Relaxed structures: Ba2ZrTiO6

In Ba2ZrTiO6, one Ti atom in 4 was replaced by V or In. All runs used one cell of 40 atoms, in which the atoms and the lattice relaxed.

Ba2ZrTiO6 (Pmm2), relaxed in r2SCAN:
{"group": "Pmm2", "cell": {"a": 4.115, "b": 8.133, "c": 4.181}, "sites": [["Ba", "2g", 0, 0.2409, 0.0074], ["O", "1a", 0, 0, 0.4925], ["O", "1b", 0, 0.5, 0.494], ["O", "1c", 0.5, 0, 0.966], ["O", "1d", 0.5, 0.5, 0.9942], ["O", "2h", 0.5, 0.2383, 0.4837], ["Ti", "1c", 0.5, 0, 0.5325], ["Zr", "1d", 0.5, 0.5, 0.4983]]}

V substituting for Ti in Ba2ZrTiO6 (Pmm2), 1 in 4, spin-polarized, relaxed in r2SCAN:
{"group": "Fmm2", "cell": {"a": 16.207, "b": 16.481, "c": 8.357}, "sites": [["Ba", "16e", 0.1191, 0.1245, 0.9948], ["Ba", "16e", 0.1195, 0.1256, 0.4971], ["O", "4a", 0, 0, 0.015], ["O", "4a", 0, 0, 0.516], ["O", "8b", 0.25, 0.25, 0.002], ["O", "8c", 0, 0.122, 0.7523], ["O", "8c", 0, 0.1287, 0.2484], ["O", "8c", 0, 0.2491, 0.5143], ["O", "8d", 0.1131, 0, 0.2602], ["O", "8d", 0.1215, 0, 0.7555], ["O", "8d", 0.2492, 0, 0.0023], ["O", "16e", 0.1193, 0.2469, 0.7569], ["O", "16e", 0.2455, 0.1246, 0.2519], ["Ti", "4a", 0, 0, 0.7338], ["Ti", "8c", 0, 0.2474, 0.2326], ["V", "4a", 0, 0, 0.2359], ["Zr", "8b", 0.25, 0.25, 0.2501], ["Zr", "8d", 0.2489, 0, 0.7505]]}

V substituting for Ti in Ba2ZrTiO6 (Pmm2), 1 in 4, spin-polarized, relaxed in PBEsol:
{"group": "Fmm2", "cell": {"a": 16.111, "b": 16.374, "c": 8.289}, "sites": [["Ba", "16e", 0.1188, 0.1246, 0.9971], ["Ba", "16e", 0.1193, 0.1257, 0.4984], ["O", "4a", 0, 0, 0.0163], ["O", "4a", 0, 0, 0.5158], ["O", "8b", 0.25, 0.25, 0.0042], ["O", "8c", 0, 0.1226, 0.7535], ["O", "8c", 0, 0.1277, 0.2494], ["O", "8c", 0, 0.2489, 0.5141], ["O", "8d", 0.1134, 0, 0.2629], ["O", "8d", 0.1213, 0, 0.7586], ["O", "8d", 0.2492, 0, 0.0046], ["O", "16e", 0.1194, 0.2467, 0.7596], ["O", "16e", 0.2448, 0.1246, 0.2544], ["Ti", "4a", 0, 0, 0.7363], ["Ti", "8c", 0, 0.2479, 0.2357], ["V", "4a", 0, 0, 0.2389], ["Zr", "8b", 0.25, 0.25, 0.2521], ["Zr", "8d", 0.2491, 0, 0.7526]]}

In substituting for Ti in Ba2ZrTiO6 (Pmm2), 1 in 4, spin-polarized, relaxed in r2SCAN:
{"group": "Fmm2", "cell": {"a": 16.425, "b": 16.589, "c": 8.363}, "sites": [["Ba", "16e", 0.1203, 0.1248, 0.9967], ["Ba", "16e", 0.1203, 0.1254, 0.4997], ["In", "4a", 0, 0, 0.2504], ["O", "4a", 0, 0, 0.5169], ["O", "4a", 0, 0, 0.9858], ["O", "8b", 0.25, 0.25, 0.0023], ["O", "8c", 0, 0.1241, 0.7527], ["O", "8c", 0, 0.1347, 0.2548], ["O", "8c", 0, 0.2499, 0.5156], ["O", "8d", 0.1196, 0, 0.7506], ["O", "8d", 0.1261, 0, 0.2513], ["O", "8d", 0.2497, 0, 0.0003], ["O", "16e", 0.1198, 0.2475, 0.7559], ["O", "16e", 0.2486, 0.1254, 0.7515], ["Ti", "4a", 0, 0, 0.7497], ["Ti", "8c", 0, 0.2485, 0.2331], ["Zr", "8b", 0.25, 0.25, 0.2512], ["Zr", "8d", 0.2499, 0, 0.7495]]}

In substituting for Ti in Ba2ZrTiO6 (Pmm2), 1 in 4, spin-polarized, relaxed in PBEsol:
{"group": "Fmm2", "cell": {"a": 16.334, "b": 16.49, "c": 8.306}, "sites": [["Ba", "16e", 0.1201, 0.125, 0.2519], ["Ba", "16e", 0.1203, 0.1255, 0.7483], ["In", "4a", 0, 0, 0.9976], ["O", "4a", 0, 0, 0.2625], ["O", "4a", 0, 0, 0.731], ["O", "8b", 0.25, 0.25, 0.2456], ["O", "8c", 0, 0.1244, 0.4953], ["O", "8c", 0, 0.1349, 0.9929], ["O", "8c", 0, 0.2498, 0.7341], ["O", "8d", 0.1199, 0, 0.4974], ["O", "8d", 0.1263, 0, 0.9965], ["O", "8d", 0.2496, 0, 0.2477], ["O", "16e", 0.12, 0.2476, 0.4917], ["O", "16e", 0.2485, 0.1254, 0.4961], ["Ti", "4a", 0, 0, 0.4983], ["Ti", "8c", 0, 0.2494, 0.014], ["Zr", "8b", 0.25, 0.25, 0.4969], ["Zr", "8d", 0.2494, 0, 0.4987]]}
